Relaxed structures: ZrTi5S8

A uniaxial stress strained ZrTi5S8 along [001]. Positive strain is tensile. Indices refer to the conventional cell of the ordered crystal (Cmmm). On the tetragonal axes of the simpler crystal in which Zr and Ti aren't told apart, [001] is of the type <110>. The atoms and the rest of the lattice relaxed, so that the only stress is the imposed one.

ZrTi5S8 (Cmmm), -3% uniaxial strain along [001], relaxed in r2SCAN (VASP):
{"group": "Cmmm", "cell": {"a": 7.131, "b": 9.756, "c": 6.825}, "sites": [["S", "4i", 0, 0.2678, 0], ["S", "4j", 0, 0.2436, 0.5], ["S", "8o", 0.2457, 0.5, 0.2565], ["Ti", "2c", 0, 0.5, 0.5], ["Ti", "8m", 0.25, 0.25, 0.2415], ["Zr", "2a", 0, 0, 0]]}

ZrTi5S8 (Cmmm), -3% uniaxial strain along [001], relaxed in PBEsol (VASP):
{"group": "Cmmm", "cell": {"a": 7.046, "b": 9.608, "c": 6.74}, "sites": [["S", "4i", 0, 0.272, 0], ["S", "4j", 0, 0.2396, 0.5], ["S", "8o", 0.2454, 0.5, 0.257], ["Ti", "2c", 0, 0.5, 0.5], ["Ti", "8m", 0.25, 0.25, 0.2431], ["Zr", "2a", 0, 0, 0]]}

ZrTi5S8 (Cmmm), -1.5% uniaxial strain along [001], relaxed in r2SCAN (VASP):
{"group": "Cmmm", "cell": {"a": 7.062, "b": 9.75, "c": 6.931}, "sites": [["S", "4i", 0, 0.2672, 0], ["S", "4j", 0, 0.2431, 0.5], ["S", "8o", 0.2459, 0.5, 0.2564], ["Ti", "2c", 0, 0.5, 0.5], ["Ti", "8m", 0.25, 0.25, 0.247], ["Zr", "2a", 0, 0, 0]]}

ZrTi5S8 (Cmmm), -1.5% uniaxial strain along [001], relaxed in PBEsol (VASP):
{"group": "Cmmm", "cell": {"a": 6.977, "b": 9.604, "c": 6.844}, "sites": [["S", "4i", 0, 0.2717, 0], ["S", "4j", 0, 0.2396, 0.5], ["S", "8o", 0.2456, 0.5, 0.2572], ["Ti", "2c", 0, 0.5, 0.5], ["Ti", "8m", 0.25, 0.25, 0.2454], ["Zr", "2a", 0, 0, 0]]}

ZrTi5S8 (Cmmm), +1.5% uniaxial strain along [001], relaxed in r2SCAN (VASP):
{"group": "Cmmm", "cell": {"a": 6.95, "b": 9.738, "c": 7.142}, "sites": [["S", "4i", 0, 0.2665, 0], ["S", "4j", 0, 0.243, 0.5], ["S", "8o", 0.2468, 0.5, 0.2571], ["Ti", "2c", 0, 0.5, 0.5], ["Ti", "8m", 0.25, 0.25, 0.2508], ["Zr", "2a", 0, 0, 0]]}

ZrTi5S8 (Cmmm), +1.5% uniaxial strain along [001], relaxed in PBEsol (VASP):
{"group": "Cmmm", "cell": {"a": 6.856, "b": 9.595, "c": 7.053}, "sites": [["S", "4i", 0, 0.271, 0], ["S", "4j", 0, 0.2398, 0.5], ["S", "8o", 0.2466, 0.5, 0.2579], ["Ti", "2c", 0, 0.5, 0.5], ["Ti", "8m", 0.25, 0.25, 0.2486], ["Zr", "2a", 0, 0, 0]]}

ZrTi5S8 (Cmmm), +3% uniaxial strain along [001], relaxed in r2SCAN (VASP):
{"group": "Cmmm", "cell": {"a": 6.9, "b": 9.73, "c": 7.247}, "sites": [["S", "4i", 0, 0.2664, 0], ["S", "4j", 0, 0.2432, 0.5], ["S", "8o", 0.2472, 0.5, 0.2573], ["Ti", "2c", 0, 0.5, 0.5], ["Ti", "8m", 0.25, 0.25, 0.2515], ["Zr", "2a", 0, 0, 0]]}

ZrTi5S8 (Cmmm), +3% uniaxial strain along [001], relaxed in PBEsol (VASP):
{"group": "Cmmm", "cell": {"a": 6.801, "b": 9.589, "c": 7.157}, "sites": [["S", "4i", 0, 0.2707, 0], ["S", "4j", 0, 0.2399, 0.5], ["S", "8o", 0.2471, 0.5, 0.2582], ["Ti", "2c", 0, 0.5, 0.5], ["Ti", "8m", 0.25, 0.25, 0.2494], ["Zr", "2a", 0, 0, 0]]}

ZrTi5S8 (Cmmm), +3% uniaxial strain along [001], other dimensions held, relaxed in r2SCAN (VASP):
{"group": "Cmmm", "cell": {"a": 7.002, "b": 9.744, "c": 7.247}, "sites": [["S", "4i", 0, 0.2658, 0], ["S", "4j", 0, 0.2437, 0.5], ["S", "8o", 0.2471, 0.5, 0.2569], ["Ti", "2c", 0, 0.5, 0.5], ["Ti", "8m", 0.25, 0.25, 0.2522], ["Zr", "2a", 0, 0, 0]]}

ZrTi5S8 (Cmmm), +3% uniaxial strain along [001], other dimensions held, relaxed in PBEsol (VASP):
{"group": "Cmmm", "cell": {"a": 6.913, "b": 9.599, "c": 7.157}, "sites": [["S", "4i", 0, 0.2702, 0], ["S", "4j", 0, 0.2407, 0.5], ["S", "8o", 0.2469, 0.5, 0.2577], ["Ti", "2c", 0, 0.5, 0.5], ["Ti", "8m", 0.25, 0.25, 0.2486], ["Zr", "2a", 0, 0, 0]]}
